Crystal record: Mo4IrPt2Ag (Pmm2)

The starting structure is that of MoPt (Pmma), with 1/4 of the Pt replaced by Ag and 1/4 of the Pt replaced by Ir in one ordered arrangement.

How was it computed?
r2SCAN: meta-GGA DFT (VASP), gave the structure
PBE: plane-wave DFT (VASP), relaxed for itself
MACE-MPA-0: machine-learned potential, relaxed for itself
PBEsol: plane-wave DFT (Quantum ESPRESSO), at the r2SCAN geometry

Computing times, on virtual CPUs of a shared server
Method | k-points | One run
r2SCAN (VASP) | 14×8×4 | not given
r2SCAN (GPAW) | 14×8×4 | 5.1 min on 8 CPUs
PBE (VASP) | 14×8×4 | not given
PBEsol (Quantum ESPRESSO) | 14×8×4 | not given
r2SCAN+rVV10 (VASP) | 14×8×4 | not given
MACE-MPA-0 | n/a | under 1 s on 1 CPU
One run is the wall time to compute the 8-atom cell from scratch, at fixed geometry with those k-points, plus any analysis of its bands, orbitals and charges, which differs between methods.

The density of states is a broadened average over interpolated bands, and can be 20% or more from the value at the Fermi level itself.

Where are the atoms?
data_Mo4IrPt2Ag
_symmetry_space_group_name_H-M 'Pmm2'
_symmetry_Int_Tables_number 25
_cell_length_a 2.743
_cell_length_b 4.49
_cell_length_c 9.923
_cell_angle_alpha 90
_cell_angle_beta 90
_cell_angle_gamma 90
loop_
_atom_site_label
_atom_site_fract_x
_atom_site_fract_y
_atom_site_fract_z
Mo1 0 0 0.9145
Mo2 0 0.5 0.5865
Mo3 0 0 0.4244
Mo4 0 0.5 0.0717
Ag1 0.5 0 0.1712
Ir1 0.5 0.5 0.8315
Pt1 0.5 0 0.6676
Pt2 0.5 0.5 0.3325

What does the calculation predict?
Formation energy (eV/atom): r2SCAN gives −0.104, PBE gives −0.101, MACE-MPA-0 gives −0.092
Volume per atom (Å³): r2SCAN gives 15.27, PBE gives 15.48, MACE-MPA-0 gives 15.42
Bulk modulus (GPa): MACE-MPA-0 gives 270
Density of states at E_F (states/eV per atom): r2SCAN gives 0.62, PBE gives 0.72, PBEsol gives 0.70

It has no band gap in r2SCAN, and the states at the Fermi level are mainly Mo d.

What is known of its stability?
At 0 K, MACE-MPA-0 finds no imaginary vibration in a supercell of 64 atoms.